Relaxed structures: HfZrTa2Te8

A uniaxial stress strained HfZrTa2Te8 along [010]. Positive strain is tensile. Indices refer to the conventional cell of the ordered crystal (P2/m). On the hexagonal axes of the simpler crystal in which Zr and Hf aren't told apart, [010] is of the type <11-20>. The atoms and the rest of the lattice relaxed, so that the only stress is the imposed one.

HfZrTa2Te8 (P2/m), -2.4% uniaxial strain along [010], relaxed in r2SCAN+D3(BJ) (VASP):
{"group": "P2/m", "cell": {"a": 6.661, "b": 3.741, "c": 13.652, "beta": 90.73}, "sites": [["Hf", "1c", 0, 0, 0.5], ["Ta", "1a", 0, 0, 0], ["Ta", "1e", 0.5, 0.5, 0], ["Te", "2m", 0.3313, 0, 0.6352], ["Te", "2m", 0.3338, 0, 0.1287], ["Te", "2n", 0.1636, 0.5, 0.3659], ["Te", "2n", 0.1663, 0.5, 0.8714], ["Zr", "1h", 0.5, 0.5, 0.5]]}

HfZrTa2Te8 (P2/m), -2.4% uniaxial strain along [010], relaxed in PBE+D3(BJ) (VASP):
{"group": "P2/m", "cell": {"a": 6.527, "b": 3.655, "c": 13.252, "beta": 90.73}, "sites": [["Hf", "1c", 0, 0, 0.5], ["Ta", "1a", 0, 0, 0], ["Ta", "1e", 0.5, 0.5, 0], ["Te", "2m", 0.3317, 0, 0.6427], ["Te", "2m", 0.3336, 0, 0.136], ["Te", "2n", 0.1647, 0.5, 0.3583], ["Te", "2n", 0.1664, 0.5, 0.8642], ["Zr", "1h", 0.5, 0.5, 0.5]]}

HfZrTa2Te8 (P2/m), -1.2% uniaxial strain along [010], relaxed in r2SCAN+D3(BJ) (VASP):
{"group": "P2/m", "cell": {"a": 6.647, "b": 3.787, "c": 13.609, "beta": 90.44}, "sites": [["Hf", "1c", 0, 0, 0.5], ["Ta", "1a", 0, 0, 0], ["Ta", "1e", 0.5, 0.5, 0], ["Te", "2m", 0.3313, 0, 0.6349], ["Te", "2m", 0.3338, 0, 0.1285], ["Te", "2n", 0.1636, 0.5, 0.3661], ["Te", "2n", 0.1663, 0.5, 0.8716], ["Zr", "1h", 0.5, 0.5, 0.5]]}

HfZrTa2Te8 (P2/m), -1.2% uniaxial strain along [010], relaxed in PBE+D3(BJ) (VASP):
{"group": "P2/m", "cell": {"a": 6.512, "b": 3.7, "c": 13.215, "beta": 90.43}, "sites": [["Hf", "1c", 0, 0, 0.5], ["Ta", "1a", 0, 0, 0], ["Ta", "1e", 0.5, 0.5, 0], ["Te", "2m", 0.3316, 0, 0.6424], ["Te", "2m", 0.3336, 0, 0.1358], ["Te", "2n", 0.1648, 0.5, 0.3585], ["Te", "2n", 0.1665, 0.5, 0.8644], ["Zr", "1h", 0.5, 0.5, 0.5]]}

HfZrTa2Te8 (P2/m), +1.2% uniaxial strain along [010], relaxed in r2SCAN+D3(BJ) (VASP):
{"group": "P2/m", "cell": {"a": 6.618, "b": 3.879, "c": 13.519, "beta": 90.18}, "sites": [["Hf", "1c", 0, 0, 0.5], ["Ta", "1a", 0, 0, 0], ["Ta", "1e", 0.5, 0.5, 0], ["Te", "2m", 0.3311, 0, 0.3656], ["Te", "2m", 0.3337, 0, 0.8719], ["Te", "2n", 0.1638, 0.5, 0.6335], ["Te", "2n", 0.1664, 0.5, 0.128], ["Zr", "1h", 0.5, 0.5, 0.5]]}

HfZrTa2Te8 (P2/m), +1.2% uniaxial strain along [010], relaxed in PBE+D3(BJ) (VASP):
{"group": "P2/m", "cell": {"a": 6.484, "b": 3.789, "c": 13.135, "beta": 90.17}, "sites": [["Hf", "1c", 0, 0, 0.5], ["Ta", "1a", 0, 0, 0], ["Ta", "1e", 0.5, 0.5, 0], ["Te", "2m", 0.3316, 0, 0.358], ["Te", "2m", 0.3337, 0, 0.8647], ["Te", "2n", 0.1648, 0.5, 0.6412], ["Te", "2n", 0.1664, 0.5, 0.1352], ["Zr", "1h", 0.5, 0.5, 0.5]]}

HfZrTa2Te8 (P2/m), +2.4% uniaxial strain along [010], relaxed in r2SCAN+D3(BJ) (VASP):
{"group": "P2/m", "cell": {"a": 6.603, "b": 3.925, "c": 13.48, "beta": 90.51}, "sites": [["Hf", "1c", 0, 0, 0.5], ["Ta", "1a", 0, 0, 0], ["Ta", "1e", 0.5, 0.5, 0], ["Te", "2m", 0.331, 0, 0.3658], ["Te", "2m", 0.3337, 0, 0.8721], ["Te", "2n", 0.1639, 0.5, 0.6333], ["Te", "2n", 0.1664, 0.5, 0.1278], ["Zr", "1h", 0.5, 0.5, 0.5]]}

HfZrTa2Te8 (P2/m), +2.4% uniaxial strain along [010], relaxed in PBE+D3(BJ) (VASP):
{"group": "P2/m", "cell": {"a": 6.471, "b": 3.834, "c": 13.083, "beta": 90.47}, "sites": [["Hf", "1c", 0, 0, 0.5], ["Ta", "1a", 0, 0, 0], ["Ta", "1e", 0.5, 0.5, 0], ["Te", "2m", 0.3316, 0, 0.3582], ["Te", "2m", 0.3337, 0, 0.8648], ["Te", "2n", 0.1648, 0.5, 0.641], ["Te", "2n", 0.1664, 0.5, 0.1351], ["Zr", "1h", 0.5, 0.5, 0.5]]}

HfZrTa2Te8 (P2/m), +2.4% uniaxial strain along [010], other dimensions held, relaxed in r2SCAN+D3(BJ) (VASP):
{"group": "P2/m", "cell": {"a": 6.633, "b": 3.925, "c": 13.559, "beta": 90.12}, "sites": [["Hf", "1c", 0, 0, 0.5], ["Ta", "1a", 0, 0, 0], ["Ta", "1e", 0.5, 0.5, 0], ["Te", "2m", 0.3332, 0, 0.6333], ["Te", "2m", 0.3358, 0, 0.127], ["Te", "2n", 0.1616, 0.5, 0.3676], ["Te", "2n", 0.1642, 0.5, 0.8731], ["Zr", "1h", 0.5, 0.5, 0.5]]}

HfZrTa2Te8 (P2/m), +2.4% uniaxial strain along [010], other dimensions held, relaxed in PBE+D3(BJ) (VASP):
{"group": "P2/m", "cell": {"a": 6.499, "b": 3.834, "c": 13.18, "beta": 90.12}, "sites": [["Hf", "1c", 0, 0, 0.5], ["Ta", "1a", 0, 0, 0], ["Ta", "1e", 0.5, 0.5, 0], ["Te", "2m", 0.3335, 0, 0.6408], ["Te", "2m", 0.3357, 0, 0.1342], ["Te", "2n", 0.1628, 0.5, 0.3601], ["Te", "2n", 0.1644, 0.5, 0.8659], ["Zr", "1h", 0.5, 0.5, 0.5]]}
